LaAuAl (C2/m)

This crystal was modelled from LaNiAl (C2/m) by replacing Ni by Au.

Method
The geometry is from r2SCAN (our DFT code, 500 eV cutoff) under symmetry constraints. Values from PBEsol (our DFT code) follow a separate relaxation.

Computing times, on virtual CPUs of a shared AMD EPYC server
Method | k-points | One run
r2SCAN (our DFT code) | 9×9×7 | 1.7 min on 1 CPU
PBEsol (our DFT code) | 9×9×7 | 72 s on 1 CPU
MS-PBEl (VASP) | 9×9×7 | not given
LAK (VASP) | 9×9×7 | not given
HSE06 (our DFT code) | 7×7×6 | 67 s on 6 CPUs
One run is the wall time to compute the 6-atom cell from scratch, at fixed geometry with those k-points, plus any analysis of its bands, orbitals and charges, which differs between methods.

The cell's proportions changed by 23% as it relaxed. The plasma energy is the unscreened one, from the bands' slopes on the Fermi surface, which was sampled on a fine grid of its own, and not on the k-mesh. It is not the plasmon's energy, which is shifted by transitions between bands. Among metals that have been measured, Drude fits to optical data mostly come within 10% of such values for simple and noble metals. They are up to about 40% lower for transition metals and their compounds, and lower still for strongly correlated ones. The mean over directions is a root mean square. Spin-orbit coupling can matter with Au: in tests on metals with 5d elements, it lowered the plasma energy by 5% typically and 17% at most. The resistivity is only the part that phonons cause in a perfect, ordered crystal, by the Boltzmann equation with harmonic phonons and no thermal expansion. In tests, half of 74 compounds measured 1.1 to 2 times r2SCAN's value, or 1.2 to 2.1 times PBEsol's, in part from their defects. A quarter measured more, carbides often several times as much, and a few about a third less than was computed. Spin-orbit coupling is left out, and can matter with Au: in tests with Ta, W, Re, Ir and Pt, leaving it out put the resistivity 4 to 36% low. The mean over directions is the inverse of the mean conductivity, and is near a polycrystal's value.

Structure
The crystal is monoclinic (C2/m). Its primitive cell in extended XYZ format, in Å:
6
Lattice="5.3866 -2.3149 -0.0217 5.3866 2.3149 -0.0217 -0.9349 0 6.1069" pbc="T T T"
Al 4.216 0 0.628
Al 5.622 0 5.436
Au 1.287 0 4.877
Au 8.551 0 1.186
La 1.046 0 1.844
La 8.793 0 4.219

Properties
Method | Formation energy (eV/atom) | Volume per atom (Å³) | Resistivity from phonons at 300 K (mean over directions), in μΩ cm | Drude plasma energy (mean over directions), in eV
r2SCAN | −0.719 | 25.37 | 44.6 | 3.13
PBEsol | −0.633 | 24.34 | 42.4 | 3.22

It has no band gap in r2SCAN. It has none in HSE06 either.

Stability
At 0 K, r2SCAN finds no imaginary vibration in a supercell of 108 atoms.